Crystal record: Sn2Pb2Se2TeS (P4/mmm)

This crystal was built from Pb2SeTe (P4/mmm; itself made from PbSe by substitution) by replacing 50% of the Pb by Sn in an ordered pattern, then making a 1 + 1 superlattice of Te and S (001) planes (on the ordered crystal's own axes).

How was it computed?
We optimised the atoms and lattice with plane-wave PBE in GPAW, keeping the symmetry. For comparison we relaxed it with the machine-learned potential SevenNet-l3i5 and PBEsol (VASP).

Computing times, on virtual CPUs of a shared server
Method | k-points | One run
PBE (GPAW) | 6×6×2 | 2.1 min on 2 CPUs
PBEsol (VASP) | 6×6×2 | not given
SCAN (VASP) | 6×6×2 | not given
SevenNet-l3i5 | n/a | under 1 s on 1 CPU
One run is the wall time to compute the 8-atom cell from scratch, at fixed geometry with those k-points, plus any analysis of its bands, orbitals and charges, which differs between methods.

A machine-learned potential finds that this structure, once disturbed, distorts and gains at least 10 meV per atom. Spin-orbit coupling is left out of the properties listed below, though the crystal holds Pb and Te. The formation energy's elemental references include the S8 molecule.

Where are the atoms?
The crystal is tetragonal (P4/mmm). Its primitive cell in extended XYZ format, in Å:
8
Lattice="4.3755 0 0 0 4.3755 0 0 0 12.3264" pbc="T T T"
Se 2.188 2.188 0.046
Se 2.188 2.188 6.117
S 0 0 3.082
Te 0 0 9.245
Sn 0 0 0.16
Sn 0 0 6.003
Pb 2.188 2.188 3.082
Pb 2.188 2.188 9.245

Sn has 1 S at 2.92, 4 Se at 3.10 and 1 Te at 3.24 Å.

What is known of its stability?
The polar vibrations of monochalcogenides of Ge, Sn or Pb are sensitive to the pseudopotential, the basis and, with a narrow gap or none, the k-mesh. Under one functional, two programs can differ on them by tens of cm⁻¹, and even on whether the cell is stable, so a difference between methods needn't come from the functional. At 0 K, PBE finds it unstable, with imaginary vibration at the zone centre (down to 61i cm⁻¹).

What does the calculation predict?
Method | Band gap (eV) | Formation energy (eV/atom) | Volume per atom (Å³)
PBE | 0.00 | −0.413 | 29.50
SevenNet-l3i5 | n/a | −0.426 | 29.61
PBEsol | 0.11 | −0.415 | 28.05

It has no band gap in PBE.